Crystal record: Mo4TiSTe9 (Cm)

This crystal was derived from Hf4ZrSTe9 (Cm; itself made from HfTe2 by substitution) by replacing Hf by Mo, then replacing Zr by Ti.

How was it computed?
We optimised the atoms and lattice with plane-wave r2SCAN+rVV10 in our DFT code, keeping the symmetry. We then ran the hybrid HSE06 (our DFT code) and the hybrid HISS (our DFT code) on the result. For comparison we relaxed it with rVV10 (our DFT code).

Computing times, on virtual CPUs of a shared AMD EPYC server
Method | k-points | One run
r2SCAN+rVV10 (our DFT code) | 8×3×8 | 5.4 min on 4 CPUs
r2SCAN+rVV10 (VASP) | 8×3×8 | not given
rVV10 (our DFT code) | 8×3×8 | 2.3 min on 2 CPUs
r2SCAN+rVV10 (our DFT code, second run) | 8×3×8 | 2.7 min on 6 CPUs
HISS (our DFT code) | 8×3×8 | 4.1 min on 16 CPUs
HSE06 (our DFT code) | 8×3×8 | 2.5 min on 16 CPUs
One run is the wall time to compute the 15-atom cell from scratch, at fixed geometry with those k-points, plus any analysis of its bands, orbitals and charges, which differs between methods.

The formation energy's elemental references include the S8 molecule. HSE06 tends to make a metal's bands too wide and its moments too large, so a GGA is often nearer to measurement. HISS tends to make a metal's bands too wide and its moments too large, so a GGA is often nearer to measurement. HISS is a doubly range-separated hybrid on PBE, with exact exchange only at middle range. The density of states is a broadened average over interpolated bands, and can be 20% or more from the value at the Fermi level itself.

Where are the atoms?
The crystal is monoclinic, Cm (No. 8), with a = 23.265 Å, b = 3.521 Å, c = 9.403 Å, β = 96.6°. Its sites are S 2a (0.1725, 0, 0.865); Ti 2a (0.1842, 0, 0.626); Te 2a (0.0129, 0, 0.710), 2a (0.3903, 0, 0.501), 2a (0.6053, 0, 0.513), 2a (0.9790, 0, 0.257), 2a (0.2224, 0, 0.340), 2a (0.6024, 0, 0.111), 2a (0.8075, 0, 0.081), 2a (0.4286, 0, 0.947), 2a (0.7777, 0, 0.654); Mo 2a (0.0235, 0, 0.991), 2a (0.5945, 0, 0.822), 2a (0.8150, 0, 0.370), 2a (0.3841, 0, 0.213).

What does the calculation predict?
Property | Method and value
Formation energy (eV/atom) | r2SCAN+rVV10 gives −0.431, rVV10 gives −0.308
Volume per atom (Å³) | r2SCAN+rVV10 gives 25.51, rVV10 gives 26.20
Density of states within 0.4 eV of E_F (states/eV per atom) | r2SCAN+rVV10 gives 0.34, HSE06 gives 0.22, rVV10 gives 0.42, HISS gives 0.18

It has no band gap in r2SCAN+rVV10, and the states at the Fermi level are mainly Te p and Mo d. It has none in HISS or HSE06 either.